Relaxed structures from a DFT study of Se on S's site in WS2 (P63/mmc)

They can include metastable forms and reference structures, such as a clean host or a free molecule. Learned potentials proposed many of the starting structures, and made any amorphous part.

A periodic cell (S35SeW18), relaxed in r2SCAN+rVV10:
54
Lattice="9.5115 0 0 4.7557 8.2372 0 0 0 12.4942" pbc="T T T"
S 1.588 0.914 1.562
S 4.759 0.914 1.562
S 7.93 0.914 1.563
S 3.174 3.66 1.562
S 6.344 3.66 1.562
S 9.515 3.659 1.563
S 4.758 6.405 1.562
S 7.93 6.405 1.562
S 11.1 6.405 1.562
W 3.169 1.824 3.12
W 6.338 1.824 3.12
W 9.509 1.823 3.122
W 4.753 4.57 3.12
W 7.923 4.57 3.12
W 11.095 4.57 3.12
W 6.338 7.314 3.119
W 9.509 7.315 3.12
W 12.679 7.314 3.12
S 1.591 0.911 4.676
S 4.759 0.914 4.678
S 7.927 0.912 4.676
S 3.175 3.659 4.679
S 6.344 3.66 4.678
S 9.515 3.661 4.677
S 4.76 6.405 4.678
S 7.929 6.405 4.678
S 11.1 6.405 4.678
Se 9.511 1.827 7.651
S 3.181 1.825 7.819
S 6.329 1.826 7.819
S 4.754 4.572 7.819
S 7.917 4.584 7.819
S 11.1 4.582 7.818
S 6.347 7.305 7.819
S 9.509 7.318 7.824
S 12.675 7.308 7.818
W 1.606 0.906 9.37
W 4.761 0.916 9.382
W 7.918 0.908 9.37
W 3.174 3.662 9.377
W 6.344 3.661 9.377
W 9.515 3.681 9.369
W 4.76 6.407 9.377
W 7.931 6.407 9.384
W 11.102 6.408 9.382
S 3.168 1.827 10.936
S 6.342 1.826 10.936
S 9.511 1.827 10.9
S 4.753 4.571 10.934
S 7.924 4.569 10.936
S 11.095 4.57 10.936
S 6.338 7.316 10.937
S 9.512 7.317 10.942
S 12.683 7.318 10.937

A periodic cell (S75SeW38), relaxed in r2SCAN+rVV10:
114
Lattice="-11.0967 -8.2372 0 -12.6819 5.4914 0 -6.341 0 -12.4942" pbc="T T T"
S -15.853 -7.323 -10.934
S -23.78 -4.578 -10.934
S -20.61 -4.577 -10.935
S -17.438 -4.577 -10.934
S -14.267 -4.577 -10.935
S -25.364 -1.832 -10.934
S -22.194 -1.831 -10.933
S -19.024 -1.831 -10.934
S -15.853 -1.83 -10.934
S -12.683 -1.831 -10.933
S -9.513 -1.832 -10.934
S -23.779 0.914 -10.933
S -20.609 0.914 -10.933
S -17.438 0.914 -10.933
S -14.268 0.914 -10.934
S -11.099 0.914 -10.935
S -7.927 0.914 -10.934
S -19.024 3.659 -10.934
S -15.853 3.659 -10.934
W -17.438 -6.407 -9.373
W -14.266 -6.406 -9.374
W -25.364 -3.662 -9.372
W -22.194 -3.661 -9.372
W -19.025 -3.66 -9.374
W -15.851 -3.66 -9.374
W -12.681 -3.661 -9.372
W -23.778 -0.916 -9.371
W -20.608 -0.916 -9.371
W -17.438 -0.916 -9.372
W -14.267 -0.915 -9.372
W -11.097 -0.915 -9.372
W -7.926 -0.917 -9.373
W -22.193 1.83 -9.371
W -19.023 1.829 -9.371
W -15.852 1.829 -9.372
W -12.682 1.83 -9.372
W -9.513 1.831 -9.374
W -17.438 4.574 -9.374
S -15.85 -7.325 -7.815
S -20.609 -4.577 -7.811
S -17.438 -4.573 -7.815
S -14.267 -4.577 -7.811
S -11.097 -4.577 -7.809
S -25.364 -1.832 -7.811
S -22.194 -1.831 -7.809
S -19.024 -1.831 -7.81
S -15.852 -1.831 -7.81
S -12.682 -1.831 -7.81
S -9.512 -1.832 -7.81
S -20.609 0.914 -7.809
S -17.438 0.914 -7.81
S -14.268 0.914 -7.809
S -11.098 0.915 -7.81
S -7.93 0.913 -7.815
S -19.023 3.66 -7.811
S -15.853 3.659 -7.811
S -12.683 3.66 -7.81
Se -17.438 -6.406 -4.84
S -14.252 -6.407 -4.678
S -11.094 -6.407 -4.675
S -22.196 -3.659 -4.676
S -12.68 -3.659 -4.676
S -9.513 -3.663 -4.675
S -19.031 -3.647 -4.679
S -15.845 -3.647 -4.678
S -20.609 -0.912 -4.675
S -17.438 -0.912 -4.675
S -14.266 -0.912 -4.675
S -11.099 -0.916 -4.675
S -7.935 -0.928 -4.678
S -4.749 -0.929 -4.678
S -19.024 1.828 -4.676
S -15.852 1.829 -4.674
S -12.685 1.831 -4.674
S -9.528 1.831 -4.678
S -14.266 4.575 -4.675
W -12.678 -7.323 -3.112
W -20.611 -4.575 -3.117
W -17.438 -4.557 -3.125
W -14.266 -4.575 -3.117
W -11.097 -4.577 -3.113
W -7.928 -4.576 -3.113
W -22.194 -1.83 -3.113
W -19.025 -1.827 -3.112
W -15.852 -1.826 -3.112
W -12.683 -1.831 -3.113
W -9.516 -1.835 -3.113
W -6.342 -1.833 -3.117
W -17.439 0.915 -3.113
W -14.269 0.915 -3.112
W -11.103 0.914 -3.112
W -7.946 0.904 -3.124
W -4.74 0.906 -3.125
W -15.851 3.657 -3.112
W -12.683 3.661 -3.113
S -14.266 -6.406 -1.555
S -11.095 -6.406 -1.55
S -22.192 -3.661 -1.552
S -19.024 -3.659 -1.555
S -15.852 -3.659 -1.555
S -12.683 -3.662 -1.552
S -9.513 -3.662 -1.55
S -6.342 -3.659 -1.552
S -20.609 -0.913 -1.55
S -17.438 -0.913 -1.55
S -11.098 -0.916 -1.55
S -7.927 -0.916 -1.554
S -4.756 -0.916 -1.555
S -9.514 1.832 -1.554
S -6.342 1.831 -1.59
S -14.266 4.576 -1.55
S -14.266 -0.914 -1.55
S -15.853 1.83 -1.55
S -12.684 1.832 -1.55

A periodic cell (S35SeW18), relaxed in HSE06:
54
Lattice="9.5115 0 0 4.7557 8.2372 0 0 0 12.4942" pbc="T T T"
S 1.587 0.913 1.572
S 4.758 0.913 1.572
S 7.929 0.913 1.573
S 3.173 3.659 1.572
S 6.343 3.659 1.572
S 9.514 3.658 1.573
S 4.757 6.404 1.571
S 7.929 6.404 1.571
S 11.098 6.404 1.572
W 3.169 1.824 3.12
W 6.338 1.824 3.12
W 9.509 1.824 3.122
W 4.753 4.57 3.12
W 7.923 4.57 3.12
W 11.095 4.57 3.12
W 6.339 7.314 3.119
W 9.509 7.315 3.12
W 12.68 7.314 3.12
S 1.59 0.91 4.666
S 4.758 0.913 4.668
S 7.926 0.911 4.667
S 3.174 3.658 4.669
S 6.343 3.659 4.668
S 9.514 3.66 4.667
S 4.758 6.404 4.668
S 7.928 6.404 4.668
S 11.099 6.404 4.668
Se 9.512 1.828 7.661
S 3.182 1.826 7.829
S 6.33 1.827 7.829
S 4.756 4.573 7.829
S 7.918 4.585 7.829
S 11.102 4.583 7.828
S 6.348 7.306 7.829
S 9.511 7.318 7.835
S 12.676 7.309 7.828
W 1.606 0.906 9.37
W 4.761 0.916 9.382
W 7.918 0.908 9.37
W 3.174 3.662 9.377
W 6.344 3.661 9.377
W 9.515 3.681 9.369
W 4.76 6.407 9.377
W 7.931 6.407 9.384
W 11.102 6.408 9.382
S 3.17 1.828 10.926
S 6.344 1.827 10.926
S 9.513 1.828 10.89
S 4.755 4.572 10.924
S 7.925 4.57 10.926
S 11.097 4.571 10.926
S 6.339 7.317 10.927
S 9.513 7.318 10.932
S 12.684 7.319 10.926

A periodic cell (S35SeW18), relaxed in DD-RSH-CAM:
54
Lattice="9.5115 0 0 4.7557 8.2372 0 0 0 12.4942" pbc="T T T"
S 1.587 0.914 1.568
S 4.758 0.913 1.568
S 7.929 0.914 1.569
S 3.173 3.66 1.568
S 6.343 3.659 1.568
S 9.514 3.659 1.569
S 4.758 6.404 1.568
S 7.929 6.405 1.567
S 11.099 6.405 1.568
W 3.169 1.824 3.118
W 6.338 1.824 3.118
W 9.509 1.824 3.119
W 4.754 4.57 3.119
W 7.923 4.57 3.118
W 11.095 4.57 3.118
W 6.339 7.314 3.118
W 9.509 7.315 3.119
W 12.68 7.314 3.118
S 1.591 0.911 4.667
S 4.758 0.913 4.669
S 7.926 0.911 4.667
S 3.174 3.659 4.669
S 6.343 3.659 4.669
S 9.514 3.662 4.667
S 4.759 6.404 4.669
S 7.929 6.404 4.669
S 11.1 6.404 4.669
Se 9.512 1.828 7.662
S 3.181 1.826 7.828
S 6.329 1.827 7.828
S 4.755 4.572 7.828
S 7.918 4.585 7.828
S 11.102 4.583 7.828
S 6.347 7.306 7.828
S 9.511 7.318 7.834
S 12.675 7.308 7.828
W 1.605 0.906 9.371
W 4.76 0.917 9.384
W 7.916 0.908 9.372
W 3.176 3.662 9.378
W 6.345 3.662 9.378
W 9.515 3.681 9.371
W 4.76 6.407 9.378
W 7.931 6.407 9.385
W 11.101 6.407 9.384
S 3.169 1.827 10.931
S 6.342 1.828 10.931
S 9.512 1.827 10.895
S 4.755 4.572 10.929
S 7.925 4.571 10.931
S 11.097 4.57 10.93
S 6.338 7.317 10.931
S 9.512 7.318 10.935
S 12.684 7.318 10.93
